Relaxed structures: Pd6Ge2S

In Pd6Ge2S, every Pd atom was replaced by Cu or Pt. Each began in the structure of Pd6Ge2S, and the atoms and the lattice relaxed within its symmetry.

Pd6Ge2S (P-62m), relaxed in WC (SIESTA):
{"group": "P-62m", "cell": {"a": 6.966, "c": 3.152}, "sites": [["Ge", "2c", "1/3", "2/3", 0], ["Pd", "3f", 0, 0.7202, 0], ["Pd", "3g", 0, 0.3847, 0.5], ["S", "1b", 0, 0, 0.5]]}

Cu6Ge2S (P-62m), unstable to distortion according to a learned potential, relaxed in PBEsol (our DFT code):
{"group": "P-62m", "cell": {"a": 6.804, "c": 2.92}, "sites": [["Cu", "3f", 0, 0.7118, 0], ["Cu", "3g", 0, 0.3767, 0.5], ["Ge", "2c", "1/3", "2/3", 0], ["S", "1b", 0, 0, 0.5]]}

Cu6Ge2S (P-62m), unstable to distortion according to a learned potential, relaxed in WC (SIESTA) (doubtful: it relaxed to a cell whose proportions differ from the given one's by over 8%):
{"group": "P-62m", "cell": {"a": 6.857, "c": 2.891}, "sites": [["Cu", "3f", 0, 0.7101, 0], ["Cu", "3g", 0, 0.3723, 0.5], ["Ge", "2c", "1/3", "2/3", 0], ["S", "1b", 0, 0, 0.5]]}

Pt6Ge2S (P-62m), unstable to distortion according to a learned potential, relaxed in PBEsol (our DFT code):
{"group": "P-62m", "cell": {"a": 6.917, "c": 3.295}, "sites": [["Ge", "2c", "1/3", "2/3", 0], ["Pt", "3f", 0, 0.6971, 0], ["Pt", "3g", 0, 0.3598, 0.5], ["S", "1b", 0, 0, 0.5]]}

Pt6Ge2S (P-62m), unstable to distortion according to a learned potential, relaxed in WC (SIESTA) (doubtful: it relaxed to a cell whose proportions differ from the given one's by over 8%):
{"group": "P-62m", "cell": {"a": 7.025, "c": 3.213}, "sites": [["Ge", "2c", "1/3", "2/3", 0], ["Pt", "3f", 0, 0.7055, 0], ["Pt", "3g", 0, 0.3711, 0.5], ["S", "1b", 0, 0, 0.5]]}

Cu6Ge2S (P-62m), held on the lattice of Pd6Ge2S, relaxed in r2SCAN (our DFT code) (doubtful):
{"group": "P-62m", "cell": {"a": 6.871, "c": 3.292}, "sites": [["Cu", "3f", 0, 0.7283, 0], ["Cu", "3g", 0, 0.433, 0.5], ["Ge", "2c", "1/3", "2/3", 0], ["S", "1b", 0, 0, 0.5]]}

Cu6Ge2S (P-62m), held on the lattice of Pd6Ge2S, relaxed in PBEsol (our DFT code):
{"group": "P-62m", "cell": {"a": 6.909, "c": 3.153}, "sites": [["Cu", "3f", 0, 0.7138, 0], ["Cu", "3g", 0, 0.3794, 0.5], ["Ge", "2c", "1/3", "2/3", 0], ["S", "1b", 0, 0, 0.5]]}

Cu6Ge2S (P-62m), held on the lattice of Pd6Ge2S, relaxed in WC (SIESTA):
{"group": "P-62m", "cell": {"a": 6.969, "c": 3.148}, "sites": [["Cu", "3f", 0, 0.7151, 0], ["Cu", "3g", 0, 0.3806, 0.5], ["Ge", "2c", "1/3", "2/3", 0], ["S", "1b", 0, 0, 0.5]]}
